Relaxed structures: CaZrO3

In CaZrO3, every Ca atom was replaced by Zn or Cd. Each began in the structure of CaZrO3, and the atoms and the lattice relaxed within its symmetry.

CaZrO3 (Pnma), relaxed in PBEsol (Quantum ESPRESSO):
{"group": "Pnma", "cell": {"a": 5.746, "b": 7.973, "c": 5.551}, "sites": [["Ca", "4c", 0.0521, 0.25, 0.4858], ["O", "4c", 0.0424, 0.75, 0.1093], ["O", "8d", 0.2, 0.5583, 0.6974], ["Zr", "4a", 0, 0, 0]]}

CaZrO3 (Pnma), relaxed in SOGGA (VASP):
{"group": "Pnma", "cell": {"a": 5.743, "b": 7.968, "c": 5.55}, "sites": [["Ca", "4c", 0.0521, 0.25, 0.4857], ["O", "4c", 0.0419, 0.75, 0.1087], ["O", "8d", 0.2002, 0.5579, 0.6976], ["Zr", "4a", 0, 0, 0]]}

ZnZrO3 (Pnma), relaxed in PBEsol (Quantum ESPRESSO):
{"group": "Pnma", "cell": {"a": 5.387, "b": 7.904, "c": 5.328}, "sites": [["O", "4c", 0.0942, 0.75, 0.1245], ["O", "8d", 0.1678, 0.5711, 0.6637], ["Zn", "4c", 0.0267, 0.25, 0.5112], ["Zr", "4a", 0, 0, 0]]}

CdZrO3 (Pnma), relaxed in PBEsol (Quantum ESPRESSO):
{"group": "Pnma", "cell": {"a": 5.674, "b": 8.011, "c": 5.507}, "sites": [["Cd", "4c", 0.0461, 0.25, 0.4905], ["O", "4c", 0.0522, 0.75, 0.111], ["O", "8d", 0.1909, 0.5597, 0.6869], ["Zr", "4a", 0, 0, 0]]}

CdZrO3 (Pnma), relaxed in SOGGA (VASP):
{"group": "Pnma", "cell": {"a": 5.672, "b": 7.999, "c": 5.496}, "sites": [["Cd", "4c", 0.0476, 0.25, 0.4896], ["O", "4c", 0.0519, 0.75, 0.1113], ["O", "8d", 0.191, 0.5598, 0.6868], ["Zr", "4a", 0, 0, 0]]}

CdZrO3 (Pnma), held on the lattice of CaZrO3, relaxed in PBEsol (Quantum ESPRESSO):
{"group": "Pnma", "cell": {"a": 5.746, "b": 7.973, "c": 5.551}, "sites": [["Cd", "4c", 0.0448, 0.25, 0.4897], ["O", "4c", 0.0513, 0.75, 0.1131], ["O", "8d", 0.1937, 0.5596, 0.6899], ["Zr", "4a", 0, 0, 0]]}
